Relaxed structures: Sr3Ga3Al2

One point defect at a time was put into Sr3Ga3Al2: Al vacancy; Ga vacancy (9-fold site); Sr interstitial. The perfect cell has 32 atoms. Its lattice was held, and the atoms relaxed.

Sr3Ga3Al2 (P21/m), relaxed in r2SCAN:
{"group": "P2_1/m", "cell": {"a": 4.655, "b": 15.544, "c": 6.145, "beta": 112.26}, "sites": [["Al", "4f", 0.2105, 0.5934, 0.9206], ["Ga", "2e", 0.3205, 0.75, 0.1419], ["Ga", "4f", 0.3826, 0.0331, 0.2659], ["Sr", "2e", 0.3776, 0.25, 0.2548], ["Sr", "4f", 0.0874, 0.1094, 0.6744]]}

A neutral Al vacancy in Sr3Ga3Al2 (P21/m), 32-atom cell, relaxed in r2SCAN:
31
Lattice="-2.3274 5.6874 0 6.9824 5.6874 0 -4.6549 0 -15.5444" pbc="T T T"
Ga -4.646 1.335 -15.049
Ga -2.324 6.976 -14.984
Al -2.32 2.382 -14.101
Al -0.004 8.061 -14.086
Sr -4.651 4.671 -13.845
Sr -0.002 4.681 -13.842
Ga -2.347 3.649 -11.667
Sr 2.337 7.043 -11.746
Ga -0.009 9.315 -11.65
Sr -2.352 7.061 -11.623
Sr -0.06 4.678 -9.56
Sr -4.632 4.606 -9.346
Al -2.347 2.338 -9.212
Al -0.003 8.087 -9.194
Ga 2.314 6.776 -8.58
Ga -2.333 6.992 -8.233
Ga 2.229 4.45 -7.286
Ga -2.27 4.41 -7.223
Al 0.008 3.352 -6.339
Sr 0.144 6.833 -6.093
Sr 4.519 6.877 -6.07
Ga 0.007 2.083 -3.919
Sr 2.392 4.301 -3.902
Sr -2.352 4.351 -3.904
Ga 2.355 7.665 -3.658
Sr -0.023 6.66 -1.694
Sr 4.701 6.684 -1.673
Al 0.016 3.301 -1.473
Al 2.332 8.996 -1.411
Ga 2.329 4.354 -0.511
Ga 4.666 10.035 -0.505

A neutral Al vacancy in Sr3Ga3Al2 (P21/m), 32-atom cell, relaxed in PBEsol:
31
Lattice="-2.309 5.6192 0 6.9265 5.619 0 -4.6177 0.0001 -15.3703" pbc="T T T"
Ga -4.609 1.306 -14.876
Ga -2.306 6.88 -14.815
Al -2.301 2.352 -13.953
Al -0.003 7.964 -13.935
Sr -4.613 4.62 -13.684
Sr -0.004 4.629 -13.679
Sr 2.317 6.953 -11.613
Ga -2.328 3.609 -11.536
Sr -2.331 6.971 -11.493
Ga -0.006 9.212 -11.516
Sr -0.055 4.625 -9.45
Sr -4.598 4.555 -9.258
Al -2.322 2.312 -9.11
Al -0.008 7.986 -9.086
Ga 2.3 6.705 -8.476
Ga -2.316 6.896 -8.147
Ga 2.232 4.386 -7.19
Ga -2.269 4.355 -7.14
Al 0.005 3.309 -6.267
Sr 0.135 6.733 -6.017
Sr 4.489 6.774 -5.999
Ga 0.001 2.049 -3.876
Sr -2.333 4.304 -3.858
Sr 2.37 4.253 -3.858
Ga 2.336 7.575 -3.639
Sr -0.021 6.584 -1.684
Sr 4.66 6.606 -1.661
Al 0.015 3.268 -1.448
Al 2.312 8.896 -1.382
Ga 2.308 4.324 -0.515
Ga 4.629 9.937 -0.504

A neutral Ga vacancy (9-fold site) in Sr3Ga3Al2 (P21/m), 32-atom cell, relaxed in r2SCAN:
{"group": "Cm", "cell": {"a": 9.31, "b": 31.089, "c": 6.145, "beta": 112.26}, "sites": [["Al", "4b", 0.0205, 0.0786, 0.5804], ["Al", "4b", 0.0209, 0.4155, 0.5848], ["Al", "4b", 0.2289, 0.328, 0.4239], ["Al", "4b", 0.2324, 0.172, 0.4223], ["Ga", "2a", 0.4636, 0.5, 0.3536], ["Ga", "4b", 0.2856, 0.2498, 0.6427], ["Ga", "4b", 0.3167, 0.3904, 0.7713], ["Ga", "4b", 0.3181, 0.1093, 0.7704], ["Ga", "4b", 0.432, 0.143, 0.2283], ["Ga", "4b", 0.4346, 0.3579, 0.2377], ["Sr", "2a", 0.3015, 0.5, 0.7436], ["Sr", "2a", 0.3181, 0, 0.7196], ["Sr", "4b", 0.0805, 0.1802, 0.8243], ["Sr", "4b", 0.0829, 0.3174, 0.833], ["Sr", "4b", 0.1666, 0.072, 0.1704], ["Sr", "4b", 0.1699, 0.4278, 0.1753], ["Sr", "4b", 0.4367, 0.2505, 0.2477]]}

A neutral Ga vacancy (9-fold site) in Sr3Ga3Al2 (P21/m), 32-atom cell, relaxed in PBEsol:
{"group": "Cm", "cell": {"a": 9.235, "b": 30.741, "c": 6.075, "beta": 112.34}, "sites": [["Al", "4b", 0.018, 0.3284, 0.579], ["Al", "4b", 0.0214, 0.1715, 0.5771], ["Al", "4b", 0.229, 0.084, 0.4158], ["Al", "4b", 0.2292, 0.4214, 0.4183], ["Ga", "2a", 0.2863, 0.5, 0.6457], ["Ga", "4b", 0.3164, 0.3579, 0.7659], ["Ga", "4b", 0.3189, 0.143, 0.7756], ["Ga", "4b", 0.4317, 0.109, 0.2275], ["Ga", "4b", 0.4319, 0.3908, 0.2247], ["Ga", "4b", 0.4643, 0.2499, 0.357], ["Sr", "2a", 0.4307, 0, 0.2752], ["Sr", "2a", 0.4483, 0.5, 0.2541], ["Sr", "4b", 0.0804, 0.0715, 0.8242], ["Sr", "4b", 0.0827, 0.4288, 0.8289], ["Sr", "4b", 0.1673, 0.1826, 0.1674], ["Sr", "4b", 0.1694, 0.3197, 0.176], ["Sr", "4b", 0.3139, 0.2505, 0.7542]]}

A neutral Sr interstitial in Sr3Ga3Al2 (P21/m), 32-atom cell, relaxed in r2SCAN:
33
Lattice="-2.3274 5.6874 0 6.9824 5.6874 0 -4.6549 0 -15.5444" pbc="T T T"
Ga -4.651 1.24 -15.036
Ga -2.339 6.923 -15.017
Al -0.044 8.119 -14.3
Al -2.291 2.405 -14.212
Sr -4.657 4.496 -14.18
Sr -0.029 4.726 -13.873
Ga -2.385 3.773 -11.658
Sr -4.566 6.293 -11.658
Sr -1.822 7.4 -11.658
Sr 1.905 7.434 -11.658
Ga 0.021 9.841 -11.658
Sr -0.029 4.726 -9.444
Al -2.291 2.405 -9.105
Sr 2.326 10.184 -9.136
Al -0.044 8.119 -9.016
Ga -2.339 6.923 -8.3
Ga 2.331 6.927 -8.28
Ga -2.29 4.304 -7.181
Ga 2.283 4.352 -7.141
Al 0.001 3.223 -6.314
Al 2.322 8.912 -6.215
Sr -0.002 6.603 -6.008
Sr 4.653 6.625 -6.014
Ga -0.003 1.96 -3.905
Sr -2.329 4.224 -3.894
Sr 2.325 4.224 -3.878
Ga 2.324 7.648 -3.868
Sr -0.002 6.625 -1.758
Sr 4.653 6.603 -1.764
Al -0.006 3.224 -1.557
Al 2.329 8.911 -1.458
Ga 2.365 4.304 -0.591
Ga 4.611 10.039 -0.631

A neutral Sr interstitial in Sr3Ga3Al2 (P21/m), 32-atom cell, relaxed in PBEsol:
33
Lattice="-2.309 5.6192 0 6.9265 5.619 0 -4.6177 0.0001 -15.3703" pbc="T T T"
Ga -4.608 1.199 -14.836
Ga -2.322 6.812 -14.829
Al -2.272 2.379 -14.069
Al -0.043 8.019 -14.14
Sr -4.617 4.446 -14.006
Sr -0.027 4.664 -13.714
Ga -2.382 3.755 -11.528
Sr -4.548 6.252 -11.528
Sr -1.796 7.287 -11.528
Sr 1.87 7.343 -11.528
Ga 0.019 9.735 -11.528
Sr -0.027 4.664 -9.342
Al -2.272 2.379 -8.986
Sr 2.309 10.065 -9.05
Al -0.043 8.019 -8.915
Ga -2.322 6.812 -8.227
Ga 2.318 6.818 -8.219
Ga -2.277 4.281 -7.084
Ga 2.272 4.321 -7.05
Al 0.002 3.185 -6.26
Al 2.305 8.809 -6.161
Sr 0.002 6.521 -5.939
Sr 4.615 6.54 -5.943
Ga -0.002 1.92 -3.864
Sr -2.309 4.174 -3.849
Sr 2.309 4.174 -3.836
Ga 2.307 7.539 -3.822
Sr -0.003 6.54 -1.743
Sr 4.619 6.521 -1.746
Al -0.003 3.19 -1.524
Al 2.311 8.804 -1.425
Ga 2.341 4.281 -0.601
Ga 4.581 9.94 -0.635
